Relaxed structures: Na2ZnS2

In Na2ZnS2, every S atom was replaced by O or Se. Each began in the structure of Na2ZnS2, and the atoms and the lattice relaxed within its symmetry.

Na2ZnS2 (Ibam), relaxed in LDA (SIESTA):
{"group": "Ibam", "cell": {"a": 6.302, "b": 10.903, "c": 5.743}, "sites": [["Na", "8j", 0.154, 0.3605, 0.5], ["S", "8j", 0.2167, 0.1144, 0.5], ["Zn", "4a", 0, 0, 0.25]]}

Na2ZnO2 (Ibam), unstable to distortion according to a learned potential, relaxed in LDA (SIESTA):
{"group": "Ibam", "cell": {"a": 5.527, "b": 8.68, "c": 5.247}, "sites": [["Na", "8j", 0.1179, 0.3492, 0.5], ["O", "8j", 0.2156, 0.1008, 0.5], ["Zn", "4a", 0, 0, 0.25]]}

Na2ZnSe2 (Ibam), relaxed in PBE (VASP):
{"group": "Ibam", "cell": {"a": 6.702, "b": 11.75, "c": 6.226}, "sites": [["Na", "8j", 0.158, 0.3614, 0.5], ["Se", "8j", 0.2145, 0.1143, 0.5], ["Zn", "4a", 0, 0, 0.25]]}

Na2ZnSe2 (Ibam), relaxed in LDA (SIESTA):
{"group": "Ibam", "cell": {"a": 6.527, "b": 11.431, "c": 5.943}, "sites": [["Na", "8j", 0.1602, 0.3644, 0.5], ["Se", "8j", 0.2186, 0.1186, 0.5], ["Zn", "4a", 0, 0, 0.25]]}

Na2ZnSe2 (Ibam), held on the lattice of Na2ZnS2, relaxed in PBE (VASP):
{"group": "Ibam", "cell": {"a": 6.466, "b": 11.18, "c": 5.97}, "sites": [["Na", "8j", 0.1583, 0.3661, 0.5], ["Se", "8j", 0.2208, 0.1206, 0.5], ["Zn", "4a", 0, 0, 0.25]]}

Na2ZnSe2 (Ibam), held on the lattice of Na2ZnS2, relaxed in LDA (SIESTA):
{"group": "Ibam", "cell": {"a": 6.302, "b": 10.901, "c": 5.744}, "sites": [["Na", "8j", 0.1601, 0.3695, 0.5], ["Se", "8j", 0.2238, 0.1248, 0.5], ["Zn", "4a", 0, 0, 0.25]]}
